Relaxed structures: YScB2O6

Biaxial strain was applied to YScB2O6 in the (0001) plane. Positive strain is tensile. The atoms and the rest of the lattice relaxed, so that the only stress is the imposed one.

YScB2O6 (R-3), relaxed in LDA (VASP):
{"group": "R-3", "cell": {"a": 4.834, "c": 15.609}, "sites": [["B", "6c", 0, 0, 0.2549], ["O", "18f", 0.0189, 0.2934, 0.7464], ["Sc", "3a", 0, 0, 0], ["Y", "3b", 0, 0, 0.5]]}

YScB2O6 (R-3), relaxed in r2SCAN (VASP):
{"group": "R-3", "cell": {"a": 4.876, "c": 15.924}, "sites": [["B", "6c", 0, 0, 0.2549], ["O", "18f", 0.0185, 0.2917, 0.7464], ["Sc", "3a", 0, 0, 0], ["Y", "3b", 0, 0, 0.5]]}

YScB2O6 (R-3), +1% biaxial strain in the (0001) plane, relaxed in PBE (GPAW):
{"group": "R-3", "cell": {"a": 4.942, "c": 15.889}, "sites": [["B", "6c", 0, 0, 0.2547], ["O", "18f", 0.0188, 0.7285, 0.7465], ["Sc", "3a", 0, 0, 0], ["Y", "3b", 0, 0, 0.5]]}

YScB2O6 (R-3), +1% biaxial strain in the (0001) plane, relaxed in r2SCAN (VASP):
{"group": "R-3", "cell": {"a": 4.924, "c": 15.735}, "sites": [["B", "6c", 0, 0, 0.2547], ["O", "18f", 0.0192, 0.2898, 0.7465], ["Sc", "3a", 0, 0, 0], ["Y", "3b", 0, 0, 0.5]]}

YScB2O6 (R-3), +1% biaxial strain in the (0001) plane, relaxed in LDA (CP2K):
{"group": "R-3", "cell": {"a": 4.872, "c": 15.424}, "sites": [["B", "6c", 0, 0, 0.2547], ["O", "18f", 0.0197, 0.7273, 0.7466], ["Sc", "3a", 0, 0, 0], ["Y", "3b", 0, 0, 0.5]]}

YScB2O6 (R-3), +2% biaxial strain in the (0001) plane, relaxed in PBE (GPAW):
{"group": "R-3", "cell": {"a": 4.991, "c": 15.711}, "sites": [["B", "6c", 0, 0, 0.2546], ["O", "18f", 0.0193, 0.7309, 0.7466], ["Sc", "3a", 0, 0, 0], ["Y", "3b", 0, 0, 0.5]]}

YScB2O6 (R-3), +2% biaxial strain in the (0001) plane, relaxed in r2SCAN (VASP):
{"group": "R-3", "cell": {"a": 4.973, "c": 15.553}, "sites": [["B", "6c", 0, 0, 0.2546], ["O", "18f", 0.0197, 0.288, 0.7466], ["Sc", "3a", 0, 0, 0], ["Y", "3b", 0, 0, 0.5]]}

YScB2O6 (R-3), +2% biaxial strain in the (0001) plane, relaxed in LDA (CP2K):
{"group": "R-3", "cell": {"a": 4.92, "c": 15.231}, "sites": [["B", "6c", 0, 0, 0.2546], ["O", "18f", 0.0202, 0.2906, 0.7466], ["Sc", "3a", 0, 0, 0], ["Y", "3b", 0, 0, 0.5]]}

YScB2O6 (R-3), +3% biaxial strain in the (0001) plane, relaxed in PBE (GPAW):
{"group": "R-3", "cell": {"a": 5.04, "c": 15.539}, "sites": [["B", "6c", 0, 0, 0.2545], ["O", "18f", 0.0197, 0.2865, 0.7466], ["Sc", "3a", 0, 0, 0], ["Y", "3b", 0, 0, 0.5]]}

YScB2O6 (R-3), +3% biaxial strain in the (0001) plane, relaxed in LDA (VASP):
{"group": "R-3", "cell": {"a": 4.979, "c": 15.026}, "sites": [["B", "6c", 0, 0, 0.2544], ["O", "18f", 0.0204, 0.7327, 0.7466], ["Sc", "3a", 0, 0, 0], ["Y", "3b", 0, 0, 0.5]]}

YScB2O6 (R-3), +3% biaxial strain in the (0001) plane, relaxed in r2SCAN (VASP):
{"group": "R-3", "cell": {"a": 5.022, "c": 15.376}, "sites": [["B", "6c", 0, 0, 0.2544], ["O", "18f", 0.0201, 0.7339, 0.7466], ["Sc", "3a", 0, 0, 0], ["Y", "3b", 0, 0, 0.5]]}

YScB2O6 (R-3), +3% biaxial strain in the (0001) plane, other dimensions held, relaxed in PBE (GPAW):
{"group": "R-3", "cell": {"a": 5.04, "c": 16.071}, "sites": [["B", "6c", 0, 0, 0.2548], ["O", "18f", 0.0191, 0.287, 0.7464], ["Sc", "3a", 0, 0, 0], ["Y", "3b", 0, 0, 0.5]]}

YScB2O6 (R-3), +3% biaxial strain in the (0001) plane, other dimensions held, relaxed in r2SCAN (VASP):
{"group": "R-3", "cell": {"a": 5.022, "c": 15.917}, "sites": [["B", "6c", 0, 0, 0.2548], ["O", "18f", 0.0194, 0.7328, 0.7464], ["Sc", "3a", 0, 0, 0], ["Y", "3b", 0, 0, 0.5]]}

YScB2O6 (R-3), +3% biaxial strain in the (0001) plane, other dimensions held, relaxed in LDA (CP2K):
{"group": "R-3", "cell": {"a": 4.968, "c": 15.623}, "sites": [["B", "6c", 0, 0, 0.2548], ["O", "18f", 0.0199, 0.2893, 0.7464], ["Sc", "3a", 0, 0, 0], ["Y", "3b", 0, 0, 0.5]]}
